Relaxed structures: MgSn2O4

One point defect at a time was put into MgSn2O4: O vacancy (3-fold site); Mg vacancy; Sn-on-Mg antisite. The perfect cell has 28 atoms. Its lattice was held, and the atoms relaxed.

A neutral O vacancy (3-fold site) in MgSn2O4 (Imma), 28-atom cell, relaxed in LDA (VASP):
27
Lattice="-6.2116 0 0 0 -6.9277 0 0 0 8.7245" pbc="T T T"
O -4.505 -5.011 0.049
O -1.707 -5.011 0.049
Mg -3.106 -3.48 0.069
Sn 0 -1.775 1.158
O -3.106 -6.365 1.966
Sn -4.758 -5.15 2.136
Sn -1.454 -5.15 2.136
O -3.106 -3.706 2.122
O 0 -6.886 2.234
Sn -3.106 -1.815 3.213
O -4.847 -5.311 4.246
O -1.365 -5.311 4.246
Mg 0 -0.019 4.265
O -4.751 -2.142 4.535
O -1.461 -2.142 4.535
Mg 0 -3.65 4.603
Sn -3.106 -5.199 5.545
O 0 -0.456 6.185
O -3.106 -0.312 6.485
Sn -4.657 -1.719 6.561
Sn -1.555 -1.719 6.561
O 0 -3.131 6.67
O -3.106 -3.01 6.884
Sn 0 -5.185 7.495
O -4.589 -1.359 8.593
O -1.623 -1.359 8.593
Mg -3.106 -6.787 8.697

A neutral Mg vacancy in MgSn2O4 (Imma), 28-atom cell, relaxed in LDA (VASP):
{"group": "P2/m", "cell": {"a": 6.928, "b": 6.212, "c": 8.725, "beta": 90.0}, "sites": [["Mg", "1c", 0, 0, 0.5], ["Mg", "1e", 0.5, 0.5, 0], ["Mg", "1g", 0.5, 0, 0.5], ["O", "2m", 0.0601, 0, 0.7283], ["O", "2m", 0.4546, 0, 0.7254], ["O", "2n", 0.0572, 0.5, 0.7218], ["O", "2n", 0.4637, 0.5, 0.7457], ["O", "4o", 0.2535, 0.2306, 0.5019], ["O", "4o", 0.2967, 0.2549, 0.9738], ["Sn", "2m", 0.2667, 0, 0.1256], ["Sn", "2n", 0.2415, 0.5, 0.3597], ["Sn", "4o", 0.2532, 0.2511, 0.7456]]}

A neutral Sn-on-Mg antisite in MgSn2O4 (Imma), 28-atom cell, relaxed in LDA (VASP):
{"group": "P2/m", "cell": {"a": 6.928, "b": 6.212, "c": 8.725, "beta": 90.0}, "sites": [["Mg", "1c", 0, 0, 0.5], ["Mg", "1e", 0.5, 0.5, 0], ["Mg", "1g", 0.5, 0, 0.5], ["O", "2m", 0.0782, 0, 0.7241], ["O", "2m", 0.4748, 0, 0.7318], ["O", "2n", 0.087, 0.5, 0.7294], ["O", "2n", 0.4712, 0.5, 0.7539], ["O", "4o", 0.2684, 0.2261, 0.502], ["O", "4o", 0.2898, 0.2612, 0.9722], ["Sn", "1b", 0, 0.5, 0], ["Sn", "2m", 0.249, 0, 0.1299], ["Sn", "2n", 0.2417, 0.5, 0.3554], ["Sn", "4o", 0.2737, 0.2484, 0.7373]]}
